Relaxed structures: HfScAu8Zn2

Hydrostatic pressure was applied to HfScAu8Zn2. The atoms and the lattice relaxed at each pressure.

HfScAu8Zn2 (P-1), relaxed in r2SCAN+SOC (our DFT code):
{"group": "P-1", "cell": {"a": 4.984, "b": 6.964, "c": 7.097, "alpha": 64.58, "beta": 70.04, "gamma": 75.86}, "sites": [["Au", "2i", 0.0892, 0.827, 0.4235], ["Au", "2i", 0.1964, 0.6561, 0.8438], ["Au", "2i", 0.3113, 0.3371, 0.6556], ["Au", "2i", 0.4062, 0.1746, 0.0802], ["Hf", "1f", 0.5, 0, 0.5], ["Sc", "1a", 0, 0, 0], ["Zn", "2i", 0.2463, 0.505, 0.2505]]}

HfScAu8Zn2 (P-1), relaxed in HSE12s (our DFT code):
{"group": "P-1", "cell": {"a": 5.012, "b": 7.002, "c": 7.134, "alpha": 64.63, "beta": 69.97, "gamma": 75.87}, "sites": [["Au", "2i", 0.0879, 0.8283, 0.4212], ["Au", "2i", 0.1917, 0.6582, 0.8418], ["Au", "2i", 0.3143, 0.3362, 0.6568], ["Au", "2i", 0.4096, 0.1743, 0.0802], ["Hf", "1f", 0.5, 0, 0.5], ["Sc", "1a", 0, 0, 0], ["Zn", "2i", 0.2463, 0.5028, 0.2507]]}

HfScAu8Zn2 (P-1), relaxed in LDA (SIESTA):
{"group": "P-1", "cell": {"a": 4.97, "b": 6.846, "c": 6.964, "alpha": 104.72, "beta": 110.5, "gamma": 105.09}, "sites": [["Au", "2i", 0.0325, 0.3378, 0.3434], ["Au", "2i", 0.0361, 0.3415, 0.8434], ["Au", "2i", 0.4885, 0.8259, 0.5777], ["Au", "2i", 0.4887, 0.8253, 0.0795], ["Hf", "1b", 0, 0, 0.5], ["Sc", "1a", 0, 0, 0], ["Zn", "2i", 0.4986, 0.4993, 0.2508]]}

HfScAu8Zn2 (P-1), at 1.5 GPa, relaxed in r2SCAN (our DFT code):
{"group": "P-1", "cell": {"a": 4.986, "b": 6.962, "c": 7.093, "alpha": 64.47, "beta": 69.88, "gamma": 75.66}, "sites": [["Au", "2i", 0.0894, 0.8269, 0.4228], ["Au", "2i", 0.1957, 0.6565, 0.8439], ["Au", "2i", 0.3107, 0.3374, 0.6557], ["Au", "2i", 0.407, 0.1746, 0.08], ["Hf", "1f", 0.5, 0, 0.5], ["Sc", "1a", 0, 0, 0], ["Zn", "2i", 0.2467, 0.5042, 0.2505]]}

HfScAu8Zn2 (P-1), at 1.5 GPa, relaxed in PBEsol (our DFT code):
{"group": "P-1", "cell": {"a": 4.957, "b": 6.887, "c": 7.053, "alpha": 64.2, "beta": 69.94, "gamma": 75.43}, "sites": [["Au", "2i", 0.0907, 0.8267, 0.4228], ["Au", "2i", 0.1947, 0.6567, 0.8441], ["Au", "2i", 0.31, 0.3386, 0.6556], ["Au", "2i", 0.4064, 0.1741, 0.0793], ["Hf", "1f", 0.5, 0, 0.5], ["Sc", "1a", 0, 0, 0], ["Zn", "2i", 0.2476, 0.5033, 0.25]]}

HfScAu8Zn2 (P-1), at 1.5 GPa, relaxed in HSE06 (our DFT code):
{"group": "P-1", "cell": {"a": 4.997, "b": 6.967, "c": 7.109, "alpha": 64.48, "beta": 69.91, "gamma": 75.69}, "sites": [["Au", "2i", 0.0887, 0.828, 0.4215], ["Au", "2i", 0.1927, 0.6579, 0.8424], ["Au", "2i", 0.3129, 0.3369, 0.6564], ["Au", "2i", 0.4088, 0.1741, 0.08], ["Hf", "1f", 0.5, 0, 0.5], ["Sc", "1a", 0, 0, 0], ["Zn", "2i", 0.2466, 0.5033, 0.2504]]}

HfScAu8Zn2 (P-1), at 3 GPa, relaxed in r2SCAN (our DFT code):
{"group": "P-1", "cell": {"a": 4.975, "b": 6.935, "c": 7.072, "alpha": 64.41, "beta": 69.8, "gamma": 75.57}, "sites": [["Au", "2i", 0.0898, 0.8266, 0.4228], ["Au", "2i", 0.1954, 0.6565, 0.8441], ["Au", "2i", 0.3102, 0.3379, 0.6557], ["Au", "2i", 0.407, 0.1747, 0.0797], ["Hf", "1f", 0.5, 0, 0.5], ["Sc", "1a", 0, 0, 0], ["Zn", "2i", 0.247, 0.5038, 0.2504]]}

HfScAu8Zn2 (P-1), at 3 GPa, relaxed in PBEsol (our DFT code):
{"group": "P-1", "cell": {"a": 4.946, "b": 6.863, "c": 7.034, "alpha": 64.14, "beta": 69.88, "gamma": 75.36}, "sites": [["Au", "2i", 0.091, 0.8265, 0.4228], ["Au", "2i", 0.1944, 0.6568, 0.8443], ["Au", "2i", 0.3096, 0.339, 0.6557], ["Au", "2i", 0.4065, 0.1742, 0.0791], ["Hf", "1f", 0.5, 0, 0.5], ["Sc", "1a", 0, 0, 0], ["Zn", "2i", 0.2479, 0.503, 0.25]]}

HfScAu8Zn2 (P-1), at 3 GPa, relaxed in HSE06 (our DFT code):
{"group": "P-1", "cell": {"a": 4.985, "b": 6.94, "c": 7.088, "alpha": 64.41, "beta": 69.84, "gamma": 75.6}, "sites": [["Au", "2i", 0.0891, 0.8277, 0.4216], ["Au", "2i", 0.1925, 0.6578, 0.8427], ["Au", "2i", 0.3124, 0.3374, 0.6563], ["Au", "2i", 0.4087, 0.1742, 0.0797], ["Hf", "1f", 0.5, 0, 0.5], ["Sc", "1a", 0, 0, 0], ["Zn", "2i", 0.2469, 0.503, 0.2503]]}

HfScAu8Zn2 (P-1), at 4.5 GPa, relaxed in r2SCAN (our DFT code):
{"group": "P-1", "cell": {"a": 4.965, "b": 6.91, "c": 7.052, "alpha": 64.35, "beta": 69.74, "gamma": 75.49}, "sites": [["Au", "2i", 0.0901, 0.8263, 0.4227], ["Au", "2i", 0.1951, 0.6566, 0.8444], ["Au", "2i", 0.3098, 0.3383, 0.6557], ["Au", "2i", 0.407, 0.1748, 0.0794], ["Hf", "1f", 0.5, 0, 0.5], ["Sc", "1a", 0, 0, 0], ["Zn", "2i", 0.2473, 0.5034, 0.2504]]}

HfScAu8Zn2 (P-1), at 4.5 GPa, relaxed in PBEsol (our DFT code):
{"group": "P-1", "cell": {"a": 4.935, "b": 6.841, "c": 7.015, "alpha": 64.09, "beta": 69.83, "gamma": 75.29}, "sites": [["Au", "2i", 0.0912, 0.8263, 0.4227], ["Au", "2i", 0.1941, 0.6569, 0.8445], ["Au", "2i", 0.3093, 0.3394, 0.6557], ["Au", "2i", 0.4066, 0.1743, 0.0788], ["Hf", "1f", 0.5, 0, 0.5], ["Sc", "1a", 0, 0, 0], ["Zn", "2i", 0.2482, 0.5027, 0.2499]]}

HfScAu8Zn2 (P-1), at 4.5 GPa, relaxed in optPBE-vdW (VASP):
{"group": "P-1", "cell": {"a": 5.016, "b": 6.994, "c": 7.138, "alpha": 64.27, "beta": 69.91, "gamma": 75.5}, "sites": [["Au", "2i", 0.088, 0.828, 0.4218], ["Au", "2i", 0.1935, 0.659, 0.8427], ["Au", "2i", 0.3119, 0.3359, 0.6569], ["Au", "2i", 0.4089, 0.1729, 0.0807], ["Hf", "1f", 0.5, 0, 0.5], ["Sc", "1a", 0, 0, 0], ["Zn", "2i", 0.2474, 0.504, 0.2499]]}

HfScAu8Zn2 (P-1), at 4.5 GPa, relaxed in r2SCAN+SOC (our DFT code):
{"group": "P-1", "cell": {"a": 4.953, "b": 6.888, "c": 7.036, "alpha": 64.4, "beta": 69.78, "gamma": 75.6}, "sites": [["Au", "2i", 0.0902, 0.826, 0.4236], ["Au", "2i", 0.1956, 0.6562, 0.8447], ["Au", "2i", 0.3099, 0.3384, 0.6557], ["Au", "2i", 0.4062, 0.1749, 0.0793], ["Hf", "1f", 0.5, 0, 0.5], ["Sc", "1a", 0, 0, 0], ["Zn", "2i", 0.2474, 0.504, 0.2505]]}

HfScAu8Zn2 (P-1), at 4.5 GPa, relaxed in HSE06 (our DFT code):
{"group": "P-1", "cell": {"a": 4.973, "b": 6.915, "c": 7.067, "alpha": 64.36, "beta": 69.78, "gamma": 75.52}, "sites": [["Au", "2i", 0.0895, 0.8274, 0.4215], ["Au", "2i", 0.1923, 0.6578, 0.843], ["Au", "2i", 0.3119, 0.3379, 0.6563], ["Au", "2i", 0.4087, 0.1743, 0.0794], ["Hf", "1f", 0.5, 0, 0.5], ["Sc", "1a", 0, 0, 0], ["Zn", "2i", 0.2473, 0.5027, 0.2502]]}

HfScAu8Zn2 (P-1), at 4.5 GPa, relaxed in HSE12s (our DFT code):
{"group": "P-1", "cell": {"a": 4.975, "b": 6.92, "c": 7.067, "alpha": 64.44, "beta": 69.76, "gamma": 75.61}, "sites": [["Au", "2i", 0.0891, 0.8273, 0.4214], ["Au", "2i", 0.1912, 0.658, 0.8427], ["Au", "2i", 0.3127, 0.3378, 0.6566], ["Au", "2i", 0.4093, 0.1746, 0.0793], ["Hf", "1f", 0.5, 0, 0.5], ["Sc", "1a", 0, 0, 0], ["Zn", "2i", 0.2474, 0.5023, 0.2503]]}

HfScAu8Zn2 (P-1), at 4.5 GPa, relaxed in LDA (SIESTA):
{"group": "P-1", "cell": {"a": 4.939, "b": 6.789, "c": 6.901, "alpha": 104.7, "beta": 110.44, "gamma": 105.23}, "sites": [["Au", "2i", 0.0335, 0.3387, 0.3433], ["Au", "2i", 0.036, 0.3413, 0.8439], ["Au", "2i", 0.4879, 0.8255, 0.5778], ["Au", "2i", 0.4879, 0.8251, 0.0789], ["Hf", "1b", 0, 0, 0.5], ["Sc", "1a", 0, 0, 0], ["Zn", "2i", 0.4993, 0.4993, 0.2505]]}
